Relaxed structures: Ba3Au2Zn2P4

In Ba3Au2Zn2P4, one Zn atom in 8 was replaced by Al, Cu or Ag. All runs used one cell of 44 atoms, in which the atoms and the lattice relaxed.

Ba3Au2Zn2P4 (P-3m1), relaxed in HSE06:
{"group": "P-3m1", "cell": {"a": 4.33, "c": 16.502}, "sites": [["Au", "2d", "1/3", "2/3", 0.1403], ["Ba", "1a", 0, 0, 0], ["Ba", "2c", 0, 0, 0.2801], ["P", "2d", "1/3", "2/3", 0.4047], ["P", "2d", "1/3", "2/3", 0.8605], ["Zn", "2d", "1/3", "2/3", 0.5547]]}

Ba3Au2Zn2P4 (P-3m1), relaxed in HSEsol:
{"group": "P-3m1", "cell": {"a": 4.279, "c": 16.347}, "sites": [["Au", "2d", "1/3", "2/3", 0.1405], ["Ba", "1a", 0, 0, 0], ["Ba", "2c", 0, 0, 0.28], ["P", "2d", "1/3", "2/3", 0.4048], ["P", "2d", "1/3", "2/3", 0.8606], ["Zn", "2d", "1/3", "2/3", 0.5551]]}

Al substituting for Zn in Ba3Au2Zn2P4 (P-3m1), 1 in 8, relaxed in r2SCAN:
{"group": "P3m1", "cell": {"a": 8.648, "c": 16.56}, "sites": [["Al", "1a", 0, 0, 0.5521], ["Au", "1a", 0, 0, 0.1414], ["Au", "1b", "1/3", "2/3", 0.8605], ["Au", "3d", 0.0001, 0.5001, 0.141], ["Au", "3d", 0.3339, 0.1669, 0.8594], ["Ba", "1c", "2/3", "1/3", 0.0003], ["Ba", "1c", "2/3", "1/3", 0.2794], ["Ba", "1c", "2/3", "1/3", 0.7181], ["Ba", "3d", 0.1666, 0.3331, 0.0004], ["Ba", "3d", 0.1668, 0.3337, 0.2804], ["Ba", "3d", 0.1677, 0.3353, 0.722], ["P", "1a", 0, 0, 0.409], ["P", "1a", 0, 0, 0.8605], ["P", "1b", "1/3", "2/3", 0.141], ["P", "1b", "1/3", "2/3", 0.594], ["P", "3d", 0.3241, 0.162, 0.5919], ["P", "3d", 0.3332, 0.1666, 0.1405], ["P", "3d", 0.5003, 0.0006, 0.8598], ["P", "3d", 0.5004, 0.0008, 0.4069], ["Zn", "1b", "1/3", "2/3", 0.4445], ["Zn", "3d", 0.01, 0.505, 0.554], ["Zn", "3d", 0.3413, 0.1706, 0.4435]]}

Al substituting for Zn in Ba3Au2Zn2P4 (P-3m1), 1 in 8, relaxed in PBEsol:
{"group": "P3m1", "cell": {"a": 8.536, "c": 16.379}, "sites": [["Al", "1a", 0, 0, 0.5531], ["Au", "1a", 0, 0, 0.1418], ["Au", "1b", "1/3", "2/3", 0.8599], ["Au", "3d", 0, 0.5, 0.1414], ["Au", "3d", 0.3336, 0.1668, 0.859], ["Ba", "1c", "2/3", "1/3", 0.0003], ["Ba", "1c", "2/3", "1/3", 0.2804], ["Ba", "1c", "2/3", "1/3", 0.718], ["Ba", "3d", 0.1666, 0.3332, 0.0004], ["Ba", "3d", 0.1669, 0.3338, 0.2811], ["Ba", "3d", 0.1677, 0.3354, 0.721], ["P", "1a", 0, 0, 0.4081], ["P", "1a", 0, 0, 0.8605], ["P", "1b", "1/3", "2/3", 0.1416], ["P", "1b", "1/3", "2/3", 0.5947], ["P", "3d", 0.3271, 0.1636, 0.5926], ["P", "3d", 0.3332, 0.1666, 0.1406], ["P", "3d", 0.5002, 0.0004, 0.4061], ["P", "3d", 0.5002, 0.0005, 0.8595], ["Zn", "1b", "1/3", "2/3", 0.444], ["Zn", "3d", 0.0077, 0.5039, 0.555], ["Zn", "3d", 0.3404, 0.1702, 0.4425]]}

Al substituting for Zn in Ba3Au2Zn2P4 (P-3m1), 1 in 8, relaxed in HSE06:
{"group": "P3m1", "cell": {"a": 8.662, "c": 16.505}, "sites": [["Al", "1a", 0, 0, 0.5527], ["Au", "1a", 0, 0, 0.1409], ["Au", "1b", "1/3", "2/3", 0.8609], ["Au", "3d", 0.0001, 0.5001, 0.1405], ["Au", "3d", 0.3338, 0.1669, 0.8599], ["Ba", "1c", "2/3", "1/3", 0.0004], ["Ba", "1c", "2/3", "1/3", 0.2779], ["Ba", "1c", "2/3", "1/3", 0.7197], ["Ba", "3d", 0.1666, 0.3331, 0.0005], ["Ba", "3d", 0.1668, 0.3336, 0.279], ["Ba", "3d", 0.1676, 0.3352, 0.7233], ["P", "1a", 0, 0, 0.4087], ["P", "1a", 0, 0, 0.8607], ["P", "1b", "1/3", "2/3", 0.1407], ["P", "1b", "1/3", "2/3", 0.5955], ["P", "3d", 0.3231, 0.1615, 0.5933], ["P", "3d", 0.3332, 0.1666, 0.1403], ["P", "3d", 0.5003, 0.0006, 0.86], ["P", "3d", 0.5003, 0.0007, 0.4052], ["Zn", "1b", "1/3", "2/3", 0.4441], ["Zn", "3d", 0.0103, 0.5051, 0.5538], ["Zn", "3d", 0.3411, 0.1705, 0.4434]]}

Al substituting for Zn in Ba3Au2Zn2P4 (P-3m1), 1 in 8, relaxed in HSEsol:
{"group": "P3m1", "cell": {"a": 8.56, "c": 16.362}, "sites": [["Al", "1a", 0, 0, 0.5529], ["Au", "1a", 0, 0, 0.1412], ["Au", "1b", "1/3", "2/3", 0.8609], ["Au", "3d", 0, 0.5, 0.1406], ["Au", "3d", 0.3335, 0.1668, 0.8598], ["Ba", "1c", "2/3", "1/3", 0.0002], ["Ba", "1c", "2/3", "1/3", 0.2784], ["Ba", "1c", "2/3", "1/3", 0.7196], ["Ba", "3d", 0.1665, 0.3331, 0.0005], ["Ba", "3d", 0.1668, 0.3337, 0.2794], ["Ba", "3d", 0.1678, 0.3356, 0.7228], ["P", "1a", 0, 0, 0.4083], ["P", "1a", 0, 0, 0.8608], ["P", "1b", "1/3", "2/3", 0.1409], ["P", "1b", "1/3", "2/3", 0.5954], ["P", "3d", 0.3253, 0.1626, 0.5933], ["P", "3d", 0.3332, 0.1666, 0.1401], ["P", "3d", 0.5002, 0.0005, 0.4053], ["P", "3d", 0.5002, 0.0005, 0.86], ["Zn", "1b", "1/3", "2/3", 0.4441], ["Zn", "3d", 0.0089, 0.5044, 0.5543], ["Zn", "3d", 0.341, 0.1705, 0.443]]}

Cu substituting for Zn in Ba3Au2Zn2P4 (P-3m1), 1 in 8, relaxed in r2SCAN:
{"group": "P3m1", "cell": {"a": 8.613, "c": 16.601}, "sites": [["Au", "1a", 0, 0, 0.1413], ["Au", "1b", "1/3", "2/3", 0.8577], ["Au", "3d", 0.3335, 0.1667, 0.8582], ["Au", "3d", 0.5001, 0.0002, 0.1414], ["Ba", "1c", "2/3", "1/3", 0.286], ["Ba", "1c", "2/3", "1/3", 0.7142], ["Ba", "1c", "2/3", "1/3", 0.9998], ["Ba", "3d", 0.1653, 0.3306, 0.7131], ["Ba", "3d", 0.1667, 0.3333, 0.2846], ["Ba", "3d", 0.1667, 0.3334, 0.9997], ["Cu", "1a", 0, 0, 0.5535], ["P", "1a", 0, 0, 0.4044], ["P", "1a", 0, 0, 0.8608], ["P", "1b", "1/3", "2/3", 0.1393], ["P", "1b", "1/3", "2/3", 0.5932], ["P", "3d", 0.0003, 0.5001, 0.8602], ["P", "3d", 0.0008, 0.5004, 0.407], ["P", "3d", 0.3314, 0.1657, 0.5937], ["P", "3d", 0.3335, 0.1668, 0.1397], ["Zn", "1b", "1/3", "2/3", 0.4463], ["Zn", "3d", 0.3224, 0.1612, 0.448], ["Zn", "3d", 0.5042, 0.0084, 0.5555]]}

Cu substituting for Zn in Ba3Au2Zn2P4 (P-3m1), 1 in 8, relaxed in PBEsol:
{"group": "P3m1", "cell": {"a": 8.496, "c": 16.429}, "sites": [["Au", "1a", 0, 0, 0.142], ["Au", "1b", "1/3", "2/3", 0.8573], ["Au", "3d", 0.3334, 0.1667, 0.8577], ["Au", "3d", 0.5, 0, 0.1419], ["Ba", "1c", "2/3", "1/3", 0.286], ["Ba", "1c", "2/3", "1/3", 0.7131], ["Ba", "1c", "2/3", "1/3", 0.9998], ["Ba", "3d", 0.1654, 0.3308, 0.713], ["Ba", "3d", 0.1666, 0.3332, 0.2852], ["Ba", "3d", 0.1666, 0.3333, 0.9998], ["Cu", "1a", 0, 0, 0.5544], ["P", "1a", 0, 0, 0.4043], ["P", "1a", 0, 0, 0.8607], ["P", "1b", "1/3", "2/3", 0.1393], ["P", "1b", "1/3", "2/3", 0.5936], ["P", "3d", 0.0001, 0.5001, 0.86], ["P", "3d", 0.0002, 0.5001, 0.4065], ["P", "3d", 0.3289, 0.1645, 0.594], ["P", "3d", 0.3335, 0.1668, 0.1399], ["Zn", "1b", "1/3", "2/3", 0.4452], ["Zn", "3d", 0.3245, 0.1623, 0.4468], ["Zn", "3d", 0.5035, 0.0071, 0.5566]]}

Cu substituting for Zn in Ba3Au2Zn2P4 (P-3m1), 1 in 8, relaxed in HSE06:
{"group": "P3m1", "cell": {"a": 8.624, "c": 16.574}, "sites": [["Au", "1a", 0, 0, 0.141], ["Au", "1b", "1/3", "2/3", 0.858], ["Au", "3d", 0.3333, 0.1667, 0.8586], ["Au", "3d", 0.5001, 0.0002, 0.1411], ["Ba", "1c", "2/3", "1/3", 0.2856], ["Ba", "1c", "2/3", "1/3", 0.7151], ["Ba", "1c", "2/3", "1/3", 0.9999], ["Ba", "3d", 0.1653, 0.3306, 0.7134], ["Ba", "3d", 0.1667, 0.3334, 0.284], ["Ba", "3d", 0.1667, 0.3334, 0.9998], ["Cu", "1a", 0, 0, 0.554], ["P", "1a", 0, 0, 0.4024], ["P", "1a", 0, 0, 0.8612], ["P", "1b", "1/3", "2/3", 0.1388], ["P", "1b", "1/3", "2/3", 0.5946], ["P", "3d", 0.0003, 0.5001, 0.8607], ["P", "3d", 0.0007, 0.5004, 0.4055], ["P", "3d", 0.3332, 0.1666, 0.5952], ["P", "3d", 0.3335, 0.1668, 0.1391], ["Zn", "1b", "1/3", "2/3", 0.4464], ["Zn", "3d", 0.3222, 0.1611, 0.4482], ["Zn", "3d", 0.5044, 0.0087, 0.5554]]}

Cu substituting for Zn in Ba3Au2Zn2P4 (P-3m1), 1 in 8, relaxed in HSEsol:
{"group": "P3m1", "cell": {"a": 8.526, "c": 16.4}, "sites": [["Au", "1a", 0, 0, 0.1412], ["Au", "1b", "1/3", "2/3", 0.8578], ["Au", "3d", 0.3336, 0.1668, 0.8583], ["Au", "3d", 0.5, 0, 0.1413], ["Ba", "1c", "2/3", "1/3", 0.2852], ["Ba", "1c", "2/3", "1/3", 0.7146], ["Ba", "1c", "2/3", "1/3", 0.9999], ["Ba", "3d", 0.1652, 0.3305, 0.7137], ["Ba", "3d", 0.1666, 0.3332, 0.2841], ["Ba", "3d", 0.1667, 0.3333, 0.9998], ["Cu", "1a", 0, 0, 0.5543], ["P", "1a", 0, 0, 0.4028], ["P", "1a", 0, 0, 0.8613], ["P", "1b", "1/3", "2/3", 0.1388], ["P", "1b", "1/3", "2/3", 0.5944], ["P", "3d", 0.0003, 0.5001, 0.8607], ["P", "3d", 0.0004, 0.5002, 0.4056], ["P", "3d", 0.3318, 0.1659, 0.595], ["P", "3d", 0.3335, 0.1668, 0.1392], ["Zn", "1b", "1/3", "2/3", 0.4458], ["Zn", "3d", 0.3233, 0.1616, 0.4476], ["Zn", "3d", 0.5039, 0.0079, 0.5559]]}

Ag substituting for Zn in Ba3Au2Zn2P4 (P-3m1), 1 in 8, relaxed in r2SCAN:
{"group": "P3m1", "cell": {"a": 8.641, "c": 16.608}, "sites": [["Ag", "1a", 0, 0, 0.5588], ["Au", "1a", 0, 0, 0.141], ["Au", "1b", "1/3", "2/3", 0.8582], ["Au", "3d", 0.3328, 0.1664, 0.8586], ["Au", "3d", 0.5003, 0.0005, 0.1409], ["Ba", "1c", "2/3", "1/3", 0.2859], ["Ba", "1c", "2/3", "1/3", 0.7172], ["Ba", "1c", "2/3", "1/3", 0.9996], ["Ba", "3d", 0.166, 0.332, 0.7134], ["Ba", "3d", 0.1665, 0.3331, 0.9998], ["Ba", "3d", 0.1675, 0.3349, 0.2837], ["P", "1a", 0, 0, 0.398], ["P", "1a", 0, 0, 0.8603], ["P", "1b", "1/3", "2/3", 0.1382], ["P", "1b", "1/3", "2/3", 0.5931], ["P", "3d", 0.0006, 0.5003, 0.8607], ["P", "3d", 0.001, 0.5005, 0.4068], ["P", "3d", 0.3336, 0.1668, 0.1393], ["P", "3d", 0.3437, 0.1719, 0.5949], ["Zn", "1b", "1/3", "2/3", 0.4465], ["Zn", "3d", 0.3232, 0.1616, 0.4476], ["Zn", "3d", 0.5057, 0.0113, 0.5553]]}

Ag substituting for Zn in Ba3Au2Zn2P4 (P-3m1), 1 in 8, relaxed in PBEsol:
{"group": "P3m1", "cell": {"a": 8.527, "c": 16.423}, "sites": [["Ag", "1a", 0, 0, 0.5573], ["Au", "1a", 0, 0, 0.1419], ["Au", "1b", "1/3", "2/3", 0.8578], ["Au", "3d", 0.333, 0.1665, 0.8581], ["Au", "3d", 0.5002, 0.0003, 0.1414], ["Ba", "1c", "2/3", "1/3", 0.2859], ["Ba", "1c", "2/3", "1/3", 0.7162], ["Ba", "1c", "2/3", "1/3", 0.9997], ["Ba", "3d", 0.1659, 0.3317, 0.7133], ["Ba", "3d", 0.1664, 0.3329, 0.9999], ["Ba", "3d", 0.1676, 0.3352, 0.2842], ["P", "1a", 0, 0, 0.3976], ["P", "1a", 0, 0, 0.8603], ["P", "1b", "1/3", "2/3", 0.1382], ["P", "1b", "1/3", "2/3", 0.5934], ["P", "3d", 0.0004, 0.5002, 0.4064], ["P", "3d", 0.0005, 0.5002, 0.8607], ["P", "3d", 0.3335, 0.1668, 0.1396], ["P", "3d", 0.3414, 0.1707, 0.5955], ["Zn", "1b", "1/3", "2/3", 0.4453], ["Zn", "3d", 0.3249, 0.1624, 0.4465], ["Zn", "3d", 0.5046, 0.0092, 0.5566]]}

Ag substituting for Zn in Ba3Au2Zn2P4 (P-3m1), 1 in 8, relaxed in HSE06:
{"group": "P3m1", "cell": {"a": 8.648, "c": 16.586}, "sites": [["Ag", "1a", 0, 0, 0.5581], ["Au", "1a", 0, 0, 0.1408], ["Au", "1b", "1/3", "2/3", 0.8585], ["Au", "3d", 0.3328, 0.1664, 0.8589], ["Au", "3d", 0.5003, 0.0005, 0.1406], ["Ba", "1c", "2/3", "1/3", 0.2854], ["Ba", "1c", "2/3", "1/3", 0.7174], ["Ba", "1c", "2/3", "1/3", 0.9997], ["Ba", "3d", 0.1659, 0.3317, 0.7137], ["Ba", "3d", 0.1666, 0.3331, 0.9999], ["Ba", "3d", 0.1674, 0.3348, 0.2833], ["P", "1a", 0, 0, 0.3967], ["P", "1a", 0, 0, 0.8608], ["P", "1b", "1/3", "2/3", 0.138], ["P", "1b", "1/3", "2/3", 0.5945], ["P", "3d", 0.0005, 0.5003, 0.8612], ["P", "3d", 0.0008, 0.5004, 0.4055], ["P", "3d", 0.3336, 0.1668, 0.1389], ["P", "3d", 0.3433, 0.1716, 0.5963], ["Zn", "1b", "1/3", "2/3", 0.4466], ["Zn", "3d", 0.3234, 0.1617, 0.4476], ["Zn", "3d", 0.5053, 0.0107, 0.5553]]}

Ag substituting for Zn in Ba3Au2Zn2P4 (P-3m1), 1 in 8, relaxed in HSEsol:
{"group": "P3m1", "cell": {"a": 8.551, "c": 16.415}, "sites": [["Ag", "1a", 0, 0, 0.5575], ["Au", "1a", 0, 0, 0.1411], ["Au", "1b", "1/3", "2/3", 0.8584], ["Au", "3d", 0.3329, 0.1664, 0.8587], ["Au", "3d", 0.5002, 0.0004, 0.1408], ["Ba", "1c", "2/3", "1/3", 0.2851], ["Ba", "1c", "2/3", "1/3", 0.7174], ["Ba", "1c", "2/3", "1/3", 0.9997], ["Ba", "3d", 0.1658, 0.3316, 0.7139], ["Ba", "3d", 0.1665, 0.333, 0.9999], ["Ba", "3d", 0.1675, 0.3349, 0.2832], ["P", "1a", 0, 0, 0.3969], ["P", "1a", 0, 0, 0.8608], ["P", "1b", "1/3", "2/3", 0.1379], ["P", "1b", "1/3", "2/3", 0.5943], ["P", "3d", 0.0005, 0.5003, 0.8612], ["P", "3d", 0.0006, 0.5003, 0.4056], ["P", "3d", 0.3335, 0.1668, 0.139], ["P", "3d", 0.3425, 0.1713, 0.5963], ["Zn", "1b", "1/3", "2/3", 0.446], ["Zn", "3d", 0.3242, 0.1621, 0.4472], ["Zn", "3d", 0.5049, 0.0098, 0.5558]]}
